Relaxed structures: PtSi

Films of PtSi with (010) faces were cut to different thicknesses. Each has the bulk's composition, and bare surfaces. The in-plane lattice was held at the bulk's, and all atoms relaxed.

The (010) surface of PtSi (Pnma), 3.6 Å film, relaxed in PBEsol (VASP):
8
Lattice="5.9227 0 0 0 5.5729 0 0 0 14.8048" pbc="T T F"
Si 0.002 1.393 6.09
Si 2.959 4.18 6.09
Pt 1.481 0 7.405
Pt 4.442 0 7.4
Pt 1.481 2.786 7.405
Pt 4.442 2.786 7.4
Si 2.963 1.393 8.715
Si 5.921 4.18 8.715

The (010) surface of PtSi (Pnma), 5.4 Å film, relaxed in PBEsol (VASP):
12
Lattice="5.9227 0 0 0 5.5729 0 0 0 16.6096" pbc="T T F"
Si 5.535 1.792 6.558
Si 3.349 4.578 6.558
Pt 1.789 2.752 6.681
Pt 1.173 5.538 6.681
Pt 4.72 0.014 8.305
Si 2.484 1.066 8.305
Pt 4.164 2.801 8.305
Si 0.478 3.853 8.305
Pt 1.789 2.752 9.929
Pt 1.173 5.538 9.929
Si 5.535 1.792 10.052
Si 3.349 4.578 10.052

The (010) surface of PtSi (Pnma), 9.0 Å film, relaxed in PBEsol (VASP):
20
Lattice="5.9227 0 0 0 5.5729 0 0 0 20.2192" pbc="T T F"
Si 5.536 1.792 6.516
Si 3.348 4.578 6.516
Pt 1.801 2.738 6.698
Pt 1.161 5.524 6.698
Si 2.474 1.035 8.297
Pt 4.155 2.785 8.302
Si 0.487 3.821 8.297
Pt 4.729 5.572 8.302
Pt 1.142 0.03 10.11
Si 5.421 1.798 10.11
Pt 1.819 2.816 10.11
Si 3.463 4.584 10.11
Si 2.474 1.035 11.923
Pt 4.155 2.785 11.917
Si 0.487 3.821 11.923
Pt 4.729 5.572 11.917
Pt 1.801 2.738 13.522
Pt 1.161 5.524 13.522
Si 5.536 1.792 13.703
Si 3.348 4.578 13.703
